Relaxed structures: La3Zn2Sn2

One point defect at a time was put into La3Zn2Sn2: La vacancy (7-fold site); O interstitial. The perfect cell has 35 atoms. Its lattice was held, and the atoms relaxed.

La3Zn2Sn2 (Immm), relaxed in r2SCAN+D3(BJ):
{"group": "Immm", "cell": {"a": 4.452, "b": 4.595, "c": 19.285}, "sites": [["La", "2a", 0, 0, 0], ["La", "4j", 0, 0.5, 0.3173], ["Sn", "4j", 0, 0.5, 0.141], ["Zn", "4i", 0, 0, 0.4384]]}

A neutral La vacancy (7-fold site) in La3Zn2Sn2 (Immm), 35-atom cell, relaxed in r2SCAN:
34
Lattice="-8.9465 4.6319 0 -4.4732 -9.2639 0 6.7099 2.316 9.69" pbc="T T T"
La -4.459 -4.628 0.038
La -8.961 -0.004 0.038
La 0 0 0
Zn -6.689 -7.038 1.199
Zn -11.184 -2.42 1.213
Zn -6.71 -2.316 1.178
Zn -2.236 -2.212 1.213
Zn -6.731 2.406 1.199
Sn -4.46 -6.94 2.722
Sn -8.936 -2.335 2.699
Sn -4.484 -2.297 2.699
Sn -0.013 -2.323 2.722
Sn -4.473 2.316 2.711
La -6.709 -4.636 3.516
La -6.71 0.004 3.516
La -2.225 0.015 3.535
La -6.721 4.617 3.535
La -0.049 -6.908 6.129
La -4.424 -2.355 6.129
La -0.042 -2.367 6.13
La 0.042 2.367 6.13
La -4.473 2.316 6.168
Sn -2.227 0.007 6.946
Sn 2.227 -0.007 6.946
Sn -2.237 -4.632 7.049
Sn -6.703 -0.024 6.954
Sn -2.244 4.656 6.954
Zn 0.023 -4.604 8.517
Zn -4.47 0.037 8.502
Zn 0 0 8.48
Zn 4.47 -0.037 8.502
Zn -0.023 4.604 8.517
La -2.232 -2.296 9.687
La 2.232 2.296 9.687

A neutral La vacancy (7-fold site) in La3Zn2Sn2 (Immm), 35-atom cell, relaxed in PBEsol:
34
Lattice="-8.8549 4.5024 0 -4.4275 -9.0048 0 6.6412 2.2512 9.6241" pbc="T T T"
La -4.43 -4.502 0.029
La -8.853 -0.001 0.029
Zn -6.617 -6.858 1.194
Zn -11.072 -2.368 1.205
Zn -6.641 -2.251 1.188
Zn -2.21 -2.134 1.205
Zn -6.666 2.355 1.194
Sn -4.41 -6.73 2.703
Sn -4.424 -2.264 2.684
Sn -0.018 -2.274 2.703
Sn -8.859 -2.239 2.684
Sn -4.427 2.251 2.664
La -6.669 -4.508 3.537
La -6.613 0.006 3.537
La -2.206 0.015 3.559
La -6.649 4.487 3.559
La -0.042 -6.725 6.055
La -4.386 -2.28 6.055
La -0.037 -2.294 6.054
La -4.427 2.251 6.061
La 0.037 2.294 6.054
Sn -6.635 -0.023 6.922
Sn -2.204 0.013 6.919
Sn 2.204 -0.013 6.919
Sn -2.22 4.526 6.922
Sn -2.214 -4.502 6.994
Zn 0.017 -4.469 8.449
Zn 4.425 -0.084 8.436
Zn 0 0 8.427
Zn -4.425 0.084 8.436
Zn -0.017 4.469 8.449
La -6.641 -2.251 9.617
La -2.212 -2.223 9.623
La 2.212 2.223 9.623

A neutral La vacancy (7-fold site) in La3Zn2Sn2 (Immm), 35-atom cell, relaxed in r2SCAN+D3(BJ):
34
Lattice="-8.9036 4.5952 0 -4.4518 -9.1904 0 6.6777 2.2976 9.6425" pbc="T T T"
La -4.437 -4.592 0.038
La -8.918 -0.003 0.038
La 0 0 -0.001
Zn -6.657 -6.984 1.193
Zn -11.131 -2.393 1.209
Zn -6.678 -2.298 1.177
Zn -2.224 -2.202 1.209
Zn -6.698 2.389 1.193
Sn -4.436 -6.876 2.708
Sn -8.899 -2.306 2.687
Sn -4.456 -2.29 2.687
Sn -0.016 -2.314 2.708
Sn -4.452 2.298 2.692
La -6.682 -4.597 3.512
La -6.673 0.002 3.512
La -2.214 0.015 3.529
La -6.69 4.581 3.529
La -0.05 -6.854 6.088
La -4.402 -2.336 6.088
La -0.041 -2.348 6.088
La -4.452 2.298 6.123
La 0.041 2.348 6.088
Sn -6.67 -0.025 6.924
Sn -2.216 0.009 6.918
Sn 2.216 -0.009 6.918
Sn -2.233 4.62 6.924
Sn -2.226 -4.595 7.007
Zn 0 0 8.44
Zn 0.021 -4.565 8.472
Zn -4.448 0.041 8.459
Zn 4.448 -0.041 8.459
Zn -0.021 4.565 8.472
La -2.222 -2.276 9.64
La 2.222 2.276 9.64

A neutral O interstitial in La3Zn2Sn2 (Immm), 35-atom cell, relaxed in r2SCAN:
36
Lattice="-8.9465 4.6319 0 -4.4732 -9.2639 0 6.7099 2.316 9.69" pbc="T T T"
La -4.446 -4.604 0.016
La -4.501 -0.028 0.016
Zn -6.71 -6.948 1.234
Zn -11.192 -2.268 1.197
Zn -6.658 -2.312 1.164
Zn -2.288 -2.32 1.164
Zn -6.701 2.268 1.197
Sn -8.928 -2.475 2.587
Sn -0.019 -2.157 2.587
Sn -4.447 -6.921 2.753
Sn -4.473 -2.316 2.789
Sn -4.5 2.289 2.753
La -6.716 -4.64 3.54
La -2.231 0.008 3.54
La -6.71 4.632 3.519
La -2.012 -4.621 3.592
La -6.935 -0.011 3.592
O 0 -4.632 4.862
La -0.01 -6.711 6.072
La 0.01 -2.553 6.072
La -4.473 -2.316 6.16
La -4.464 2.298 6.166
La -0.009 2.334 6.166
Sn 2.237 0 6.874
Sn -2.198 -0.039 6.952
Sn -2.275 4.671 6.952
Sn -2.358 -4.637 7.108
Sn -6.588 0.005 7.108
Zn 0.041 -0.076 8.456
Zn -4.378 -0.011 8.531
Zn 4.433 0.076 8.456
Zn -0.095 4.643 8.531
Zn 0 -4.632 8.553
La 2.204 -6.925 9.683
La -2.204 -2.339 9.683
La -2.237 2.316 9.672

A neutral O interstitial in La3Zn2Sn2 (Immm), 35-atom cell, relaxed in PBEsol:
36
Lattice="-8.8549 4.5024 0 -4.4275 -9.0048 0 6.6412 2.2512 9.6241" pbc="T T T"
La -4.398 -4.475 0.012
La -4.457 -0.027 0.012
Zn -6.641 -6.754 1.224
Zn -6.593 -2.269 1.172
Zn -11.079 -2.216 1.191
Zn -2.262 -2.233 1.172
Zn -6.631 2.216 1.191
Sn -8.84 -2.409 2.568
Sn -0.015 -2.093 2.568
Sn -4.404 -6.727 2.716
Sn -4.451 2.224 2.716
Sn -4.427 -2.251 2.757
La -6.641 4.502 3.541
La -6.648 -4.515 3.562
La -2.006 -4.493 3.584
La -6.849 -0.009 3.584
La -2.207 0.012 3.562
O 0 -4.502 4.829
La -0.009 -6.552 6.015
La 0.009 -2.453 6.015
La -4.427 -2.251 6.08
La -4.416 2.236 6.077
La -0.011 2.266 6.077
Sn -2.176 -0.037 6.921
Sn 2.214 0 6.855
Sn -2.251 4.54 6.921
Sn -2.326 -4.509 7.05
Sn -6.529 0.007 7.05
Zn 0.033 -0.061 8.407
Zn 4.394 0.061 8.407
Zn 0 -4.502 8.476
Zn -4.338 -0.001 8.462
Zn -0.09 4.503 8.462
La 2.198 -6.72 9.617
La -2.198 -2.285 9.617
La -2.214 2.251 9.613

A neutral O interstitial in La3Zn2Sn2 (Immm), 35-atom cell, relaxed in r2SCAN+D3(BJ):
36
Lattice="-8.9036 4.5952 0 -4.4518 -9.1904 0 6.6777 2.2976 9.6425" pbc="T T T"
La -4.426 -4.569 0.014
La -4.478 -0.027 0.014
Zn -6.678 -6.893 1.227
Zn -6.628 -2.293 1.161
Zn -2.275 -2.302 1.161
Zn -11.138 -2.249 1.192
Zn -6.669 2.249 1.192
Sn -8.885 -2.455 2.575
Sn -0.018 -2.14 2.575
Sn -4.426 -6.865 2.735
Sn -4.477 2.27 2.735
Sn -4.452 -2.298 2.769
La -6.685 -4.604 3.534
La -2.219 0.009 3.534
La -6.678 4.595 3.511
La -2.011 -4.584 3.579
La -6.893 -0.011 3.579
O 0 -4.595 4.841
La -0.01 -6.672 6.04
La 0.01 -2.519 6.04
La -4.452 -2.298 6.119
La -4.442 2.28 6.124
La -0.01 2.315 6.124
Sn 2.226 0 6.847
Sn -2.188 -0.038 6.922
Sn -2.264 4.633 6.922
Sn -2.345 -4.6 7.071
Sn -6.559 0.005 7.071
Zn 0.038 -0.074 8.417
Zn 4.413 0.074 8.417
Zn 0 -4.595 8.506
Zn -4.359 -0.012 8.488
Zn -0.093 4.607 8.488
La 2.196 -6.867 9.635
La -2.196 -2.323 9.635
La -2.226 2.298 9.626
